Relaxed structures: CdP2

In CdP2, one Cd atom in 8 was replaced by Zn, In or Hg. All runs used one cell of 24 atoms, in which the atoms and the lattice relaxed.

CdP2 (Pna21), relaxed in r2SCAN+SOC (our DFT code):
{"group": "Pna2_1", "cell": {"a": 9.928, "b": 5.432, "c": 5.202}, "sites": [["Cd", "4a", 0.1522, 0.1009, 0.0006], ["P", "4a", 0.0065, 0.7261, 0.1495], ["P", "4a", 0.12, 0.4408, 0.3461]]}

CdP2 (Pna21), relaxed in HSEsol (our DFT code):
{"group": "Pna2_1", "cell": {"a": 9.847, "b": 5.379, "c": 5.151}, "sites": [["Cd", "4a", 0.1521, 0.0992, 0.0006], ["P", "4a", 0.0059, 0.727, 0.1501], ["P", "4a", 0.1204, 0.4398, 0.3455]]}

Zn substituting for Cd in CdP2 (Pna21), 1 in 8, relaxed in r2SCAN (our DFT code):
24
Lattice="-0.0306 5.3925 5.1817 -0.0015 -5.3883 5.1774 9.845 -0.0266 -0.0302" pbc="T T T"
P 3.763 0.284 0.758
P 9.786 -1.468 1.803
P 4.879 -1.257 1.791
Cd 3.407 2.103 2.538
Cd 8.333 0.549 2.583
P 6.078 -0.322 3.386
P 1.213 3.006 3.394
P 1.193 -2.258 3.478
P 4.998 -4.198 4.356
P 0.079 -3.869 4.424
P 4.897 1.185 4.406
P 0.116 1.431 4.437
Cd 6.406 3.189 5.144
Cd 6.41 -2.164 5.152
Zn 1.423 -0.525 5.196
Cd 1.469 4.855 5.176
P 3.584 0.265 5.941
P 8.667 -3.001 5.963
P 8.682 2.34 5.955
P 4.788 -1.251 6.939
P 0.009 -1.433 6.956
Cd 8.347 0.509 7.747
Cd 3.345 2.142 7.751
P 6.069 -0.359 8.503

Zn substituting for Cd in CdP2 (Pna21), 1 in 8, relaxed in PBEsol (our DFT code):
24
Lattice="-0.0277 5.3479 5.1393 -0.001 -5.3436 5.1348 9.7729 -0.0243 -0.027" pbc="T T T"
P 3.721 0.295 0.76
P 9.715 -1.442 1.786
P 4.842 -1.259 1.772
Cd 3.385 2.092 2.523
Cd 8.273 0.544 2.567
P 6.047 -0.328 3.363
P 1.214 2.99 3.369
P 1.197 -2.235 3.452
P 4.96 -4.146 4.316
P 0.079 -3.854 4.38
P 4.866 1.192 4.368
P 0.115 1.405 4.395
Cd 6.366 -2.147 5.112
Cd 6.364 3.164 5.105
Cd 1.461 4.815 5.134
Zn 1.417 -0.519 5.152
P 8.592 -2.987 5.921
P 3.55 0.276 5.899
P 8.607 2.313 5.914
P 0.007 -1.409 6.891
P 4.758 -1.25 6.878
Cd 8.286 0.504 7.686
Cd 3.323 2.126 7.689
P 6.04 -0.363 8.443

Zn substituting for Cd in CdP2 (Pna21), 1 in 8, relaxed in r2SCAN+SOC (our DFT code):
24
Lattice="-0.0304 5.3906 5.1806 -0.0014 -5.3869 5.1767 9.842 -0.0264 -0.03" pbc="T T T"
P 3.761 0.285 0.759
P 9.783 -1.467 1.802
P 4.878 -1.257 1.79
Cd 3.407 2.103 2.539
Cd 8.331 0.549 2.583
P 6.077 -0.323 3.385
P 1.213 3.005 3.394
P 1.193 -2.258 3.477
P 4.997 -4.197 4.355
P 0.079 -3.869 4.423
P 4.896 1.185 4.405
P 0.116 1.43 4.435
Cd 6.404 3.188 5.143
Cd 6.408 -2.164 5.151
Zn 1.423 -0.525 5.195
Cd 1.468 4.854 5.175
P 3.583 0.265 5.94
P 8.664 -3 5.963
P 8.679 2.339 5.954
P 4.787 -1.251 6.937
P 0.008 -1.433 6.955
Cd 8.344 0.509 7.745
Cd 3.345 2.141 7.75
P 6.068 -0.36 8.502

Zn substituting for Cd in CdP2 (Pna21), 1 in 8, relaxed in HSEsol (our DFT code):
24
Lattice="-0.0265 5.3417 5.1313 -0.0012 -5.3377 5.1271 9.7709 -0.023 -0.026" pbc="T T T"
P 3.726 0.292 0.759
P 9.717 -1.45 1.785
P 4.844 -1.246 1.773
Cd 3.385 2.099 2.521
Cd 8.273 0.535 2.561
P 1.188 -2.244 3.438
P 6.04 -0.325 3.356
P 1.204 2.984 3.363
P 4.953 -4.149 4.315
P 0.071 -3.843 4.374
P 4.866 1.183 4.361
P 0.107 1.416 4.389
Cd 6.363 -2.151 5.104
Zn 1.421 -0.515 5.143
Cd 6.359 3.156 5.098
Cd 1.461 4.817 5.125
P 8.597 -2.979 5.911
P 3.568 0.275 5.89
P 8.611 2.317 5.902
P 0.007 -1.418 6.887
P 4.766 -1.239 6.873
Cd 8.285 0.5 7.673
Cd 3.329 2.132 7.677
P 6.033 -0.356 8.432

Zn substituting for Cd in CdP2 (Pna21), 1 in 8, relaxed in HSE06 (our DFT code):
24
Lattice="-0.0272 5.4007 5.187 -0.001 -5.3966 5.1827 9.864 -0.0238 -0.0266" pbc="T T T"
P 3.77 0.294 0.766
P 9.81 -1.478 1.805
P 4.889 -1.247 1.793
Cd 8.355 0.54 2.588
Cd 3.42 2.124 2.55
P 6.089 -0.327 3.389
P 1.206 3.015 3.397
P 1.19 -2.274 3.471
P 5.001 -4.207 4.364
P 0.073 -3.875 4.424
P 4.914 1.183 4.408
P 0.108 1.444 4.437
Cd 6.421 -2.175 5.16
Zn 1.433 -0.524 5.2
Cd 6.416 3.191 5.155
Cd 1.473 4.87 5.182
P 8.688 -3.009 5.972
P 3.614 0.274 5.95
P 8.701 2.345 5.964
P 0.005 -1.446 6.965
P 4.811 -1.241 6.95
Cd 8.365 0.506 7.756
Cd 3.364 2.155 7.761
P 6.08 -0.357 8.522

Zn substituting for Cd in CdP2 (Pna21), 1 in 8, relaxed in LDA (SIESTA):
24
Lattice="-0.0276 5.3061 5.1132 -0.0007 -5.3037 5.1108 9.6959 -0.0245 -0.0267" pbc="T T T"
P 3.682 0.302 0.763
P 9.639 -1.419 1.774
P 4.807 -1.263 1.756
Cd 3.356 2.083 2.511
Cd 8.206 0.535 2.558
P 1.197 -2.215 3.436
P 6.012 -0.34 3.351
P 1.213 2.981 3.361
P 4.915 -4.102 4.289
P 4.831 1.193 4.338
P 0.071 -3.839 4.353
P 0.112 1.385 4.369
Cd 6.319 -2.14 5.087
Zn 1.41 -0.518 5.125
Cd 6.316 3.134 5.076
Cd 1.448 4.788 5.112
P 8.513 -2.976 5.902
P 3.517 0.283 5.875
P 8.525 2.286 5.891
P 4.728 -1.253 6.839
P 0.007 -1.387 6.856
Cd 8.218 0.495 7.648
Cd 3.295 2.113 7.646
P 6.005 -0.371 8.41

In substituting for Cd in CdP2 (Pna21), 1 in 8, relaxed in r2SCAN (our DFT code):
24
Lattice="-0.0147 5.4497 5.2365 -0.0021 -5.4617 5.2488 9.8924 -0.0115 -0.0159" pbc="T T T"
P 3.764 0.316 0.796
P 9.84 -1.483 1.836
P 4.883 -1.244 1.818
Cd 8.369 0.559 2.578
Cd 3.433 2.143 2.593
P 1.18 -2.447 3.437
P 6.13 -0.347 3.415
P 1.199 3.049 3.446
P 5.018 -4.249 4.45
P 5.001 1.213 4.427
P 0.056 -3.991 4.489
P 0.017 1.523 4.459
Cd 6.439 -2.188 5.213
In 1.46 -0.54 5.209
Cd 6.434 3.271 5.22
Cd 1.498 4.874 5.242
P 8.701 -3.056 6.039
P 3.771 0.324 6.05
P 8.685 2.408 6.082
P 9.838 -1.502 7.075
P 4.868 -1.269 7.06
Cd 8.366 0.553 7.852
Cd 3.453 2.17 7.863
P 6.12 -0.359 8.657

In substituting for Cd in CdP2 (Pna21), 1 in 8, relaxed in PBEsol (our DFT code):
24
Lattice="-0.0104 5.3934 5.1882 -0.0029 -5.4088 5.204 9.8321 -0.0068 -0.0126" pbc="T T T"
P 3.731 0.322 0.794
P 9.781 -1.446 1.807
P 4.861 -1.246 1.798
Cd 8.311 0.549 2.551
Cd 3.413 2.125 2.571
P 1.178 -2.411 3.403
P 6.107 -0.35 3.395
P 1.204 3.02 3.418
P 4.984 -4.183 4.412
P 0.054 -3.971 4.442
P 4.972 1.222 4.386
P 0.008 1.478 4.406
Cd 6.409 -2.163 5.173
In 1.461 -0.538 5.177
Cd 6.405 3.237 5.17
Cd 1.499 4.828 5.189
P 8.637 -3.036 5.994
P 3.747 0.339 6.012
P 8.624 2.371 6.028
P 9.769 -1.473 7.028
P 4.844 -1.274 6.997
Cd 8.309 0.549 7.784
Cd 3.434 2.16 7.801
P 6.095 -0.362 8.587

In substituting for Cd in CdP2 (Pna21), 1 in 8, relaxed in r2SCAN+SOC (our DFT code):
24
Lattice="-0.0165 5.4493 5.2358 0.0007 -5.4638 5.2506 9.8791 -0.0157 -0.015" pbc="T T T"
P 3.758 0.317 0.798
P 9.83 -1.488 1.844
P 4.874 -1.246 1.819
Cd 8.362 0.558 2.583
Cd 3.426 2.142 2.596
P 1.184 -2.456 3.437
P 6.124 -0.354 3.415
P 1.197 3.055 3.448
P 4.995 1.207 4.426
P 5.015 -4.255 4.45
P 0.057 -3.995 4.491
P 0.015 1.531 4.463
Cd 6.433 -2.194 5.212
In 1.454 -0.54 5.2
Cd 6.421 3.267 5.222
Cd 1.492 4.875 5.244
P 8.691 -3.06 6.042
P 3.764 0.317 6.049
P 8.668 2.408 6.09
P 9.832 -1.503 7.072
P 4.863 -1.275 7.06
Cd 8.357 0.547 7.85
Cd 3.451 2.161 7.861
P 6.114 -0.367 8.659

In substituting for Cd in CdP2 (Pna21), 1 in 8, relaxed in HSE06 (our DFT code):
24
Lattice="-0.0148 5.461 5.2217 0.0027 -5.4803 5.2415 9.9139 -0.016 -0.0114" pbc="T T T"
P 3.776 0.327 0.8
P 9.862 -1.512 1.836
P 4.891 -1.234 1.821
Cd 8.403 0.541 2.586
Cd 3.44 2.164 2.61
P 1.181 -2.459 3.42
P 6.145 -0.354 3.414
P 1.192 3.085 3.436
P 5.035 -4.275 4.444
P 5.014 1.195 4.429
P 0.025 1.543 4.449
P 0.052 -4.002 4.469
Cd 6.467 -2.209 5.209
In 1.455 -0.532 5.182
Cd 6.44 3.263 5.222
Cd 1.493 4.907 5.236
P 8.735 -3.081 6.031
P 3.783 0.309 6.041
P 8.701 2.394 6.068
P 4.887 -1.275 7.047
P 9.872 -1.517 7.051
Cd 8.384 0.521 7.827
Cd 3.469 2.174 7.845
P 6.132 -0.379 8.645

In substituting for Cd in CdP2 (Pna21), 1 in 8, relaxed in LDA (SIESTA):
24
Lattice="-0.0075 5.3508 5.1646 -0.003 -5.3586 5.1726 9.7547 -0.0041 -0.01" pbc="T T T"
P 3.689 0.334 0.799
P 9.706 -1.417 1.789
P 4.823 -1.244 1.786
Cd 8.245 0.54 2.545
Cd 3.386 2.116 2.562
P 1.175 -2.385 3.385
P 6.07 -0.353 3.383
P 1.208 3.011 3.404
P 4.941 -4.128 4.383
P 0.045 -3.954 4.411
P 4.937 1.234 4.358
P 0.006 1.458 4.376
Cd 6.359 -2.144 5.149
In 1.466 -0.53 5.142
Cd 6.359 3.214 5.151
Cd 1.494 4.793 5.164
P 8.554 -3.018 5.969
P 3.714 0.358 5.989
P 8.547 2.348 6.003
P 9.693 -1.441 6.98
P 4.813 -1.267 6.958
Cd 8.247 0.545 7.746
Cd 3.404 2.152 7.765
P 6.061 -0.358 8.551

Hg substituting for Cd in CdP2 (Pna21), 1 in 8, relaxed in r2SCAN (our DFT code):
24
Lattice="0.0006 5.4364 5.197 -0.0044 -5.4347 5.1952 9.9233 0.0046 -0.0035" pbc="T T T"
P 3.77 0.324 0.793
P 9.856 -1.481 1.821
P 4.9 -1.222 1.816
Cd 8.418 0.555 2.606
Cd 3.438 2.171 2.585
P 1.178 -2.397 3.408
P 6.151 -0.314 3.396
P 1.185 3.037 3.398
P 5.024 -4.203 4.415
P 0.053 -3.951 4.422
P 5.02 1.236 4.411
P 0.077 1.478 4.428
Cd 6.464 -2.162 5.19
Hg 1.563 -0.595 5.21
Cd 6.473 3.272 5.185
Cd 1.511 4.883 5.192
P 8.721 -3.037 5.996
P 3.763 0.35 5.998
P 8.737 2.403 5.988
P 9.853 -1.484 7.005
P 4.881 -1.221 7.01
Cd 8.41 0.557 7.777
Cd 3.448 2.193 7.802
P 6.146 -0.316 8.579

Hg substituting for Cd in CdP2 (Pna21), 1 in 8, relaxed in PBEsol (our DFT code):
24
Lattice="0.0007 5.3882 5.1543 -0.0046 -5.3877 5.1538 9.847 0.0048 -0.0038" pbc="T T T"
P 3.729 0.331 0.792
P 9.781 -1.455 1.8
P 4.863 -1.227 1.795
Cd 8.35 0.547 2.58
Cd 3.415 2.155 2.565
P 1.185 -2.363 3.387
P 6.117 -0.323 3.373
P 1.191 3.019 3.376
P 4.985 -4.153 4.374
P 0.056 -3.93 4.38
P 4.981 1.237 4.37
P 0.073 1.449 4.383
Cd 6.416 -2.147 5.149
Cd 6.424 3.239 5.143
Hg 1.533 -0.572 5.17
Cd 1.501 4.842 5.151
P 8.657 2.371 5.945
P 8.643 -3.022 5.951
P 3.72 0.353 5.953
P 9.778 -1.458 6.946
P 4.845 -1.226 6.946
Cd 8.343 0.55 7.718
Cd 3.421 2.173 7.738
P 6.112 -0.326 8.515

Hg substituting for Cd in CdP2 (Pna21), 1 in 8, relaxed in r2SCAN+SOC (our DFT code):
24
Lattice="-0.0013 5.4313 5.1947 -0.0049 -5.4295 5.1929 9.9139 0.0033 -0.0059" pbc="T T T"
P 3.768 0.322 0.79
P 9.848 -1.478 1.818
P 4.897 -1.225 1.813
Cd 8.408 0.554 2.602
Cd 3.435 2.166 2.58
P 1.18 -2.384 3.415
P 6.144 -0.315 3.394
P 1.188 3.034 3.398
P 5.02 -4.201 4.41
P 0.055 -3.945 4.421
P 5.009 1.232 4.408
P 0.078 1.473 4.426
Cd 6.457 -2.161 5.186
Hg 1.55 -0.587 5.211
Cd 6.465 3.264 5.18
Cd 1.508 4.88 5.19
P 8.713 -3.035 5.991
P 3.747 0.346 5.993
P 8.73 2.398 5.985
P 9.849 -1.482 6.997
P 4.872 -1.223 7.002
Cd 8.401 0.554 7.773
Cd 3.44 2.19 7.797
P 6.138 -0.319 8.571

Hg substituting for Cd in CdP2 (Pna21), 1 in 8, relaxed in HSEsol (our DFT code):
24
Lattice="-0.0014 5.3779 5.1448 -0.0043 -5.3764 5.1432 9.8386 0.0026 -0.0054" pbc="T T T"
P 3.735 0.324 0.787
P 9.779 -1.461 1.797
P 4.864 -1.218 1.793
Cd 8.343 0.538 2.573
Cd 3.412 2.154 2.557
P 1.178 -2.357 3.381
P 6.102 -0.319 3.365
P 1.184 3.009 3.369
P 4.977 -4.155 4.365
P 0.052 -3.91 4.374
P 4.968 1.224 4.364
P 0.067 1.456 4.377
Cd 6.409 -2.151 5.137
Cd 6.415 3.222 5.132
Cd 1.496 4.842 5.14
Hg 1.527 -0.561 5.158
P 8.645 -3.011 5.936
P 3.718 0.344 5.939
P 8.658 2.368 5.932
P 9.778 -1.464 6.932
P 4.844 -1.217 6.933
Cd 8.338 0.538 7.702
Cd 3.416 2.174 7.721
P 6.097 -0.322 8.496

Hg substituting for Cd in CdP2 (Pna21), 1 in 8, relaxed in HSE06 (our DFT code):
24
Lattice="-0.0022 5.4386 5.2011 -0.0037 -5.4372 5.1996 9.9317 0.0014 -0.0055" pbc="T T T"
P 3.779 0.325 0.793
P 9.87 -1.49 1.819
P 4.909 -1.22 1.814
Cd 8.426 0.544 2.604
Cd 3.444 2.178 2.586
P 1.18 -2.388 3.415
P 6.151 -0.321 3.398
P 1.184 3.042 3.403
P 5.024 -4.215 4.414
P 0.053 -3.942 4.423
P 5.015 1.225 4.412
P 0.07 1.485 4.428
Cd 6.467 -2.175 5.194
Hg 1.545 -0.574 5.218
Cd 6.473 3.258 5.189
Cd 1.506 4.896 5.197
P 8.736 -3.043 5.999
P 3.764 0.344 6.002
P 8.748 2.397 5.994
P 9.868 -1.494 7.009
P 4.889 -1.219 7.011
Cd 8.419 0.545 7.786
Cd 3.451 2.198 7.806
P 6.145 -0.323 8.586

Hg substituting for Cd in CdP2 (Pna21), 1 in 8, relaxed in LDA (SIESTA):
24
Lattice="0.0006 5.3408 5.1287 -0.0055 -5.3412 5.1291 9.768 0.0055 -0.0047" pbc="T T T"
P 3.689 0.339 0.794
P 9.707 -1.43 1.784
P 4.828 -1.23 1.779
Cd 8.277 0.535 2.561
Cd 3.386 2.142 2.551
P 1.188 -2.331 3.378
P 6.079 -0.331 3.362
P 1.194 3.003 3.368
P 4.94 -4.103 4.346
P 4.939 1.24 4.342
P 0.051 -3.91 4.351
P 0.065 1.425 4.353
Cd 6.368 -2.133 5.124
Hg 1.512 -0.55 5.144
Cd 6.376 3.204 5.117
Cd 1.49 4.807 5.127
P 8.563 -3.007 5.926
P 3.682 0.355 5.93
P 8.576 2.339 5.923
P 9.703 -1.434 6.908
P 4.813 -1.229 6.908
Cd 8.271 0.537 7.681
Cd 3.39 2.157 7.696
P 6.073 -0.333 8.483
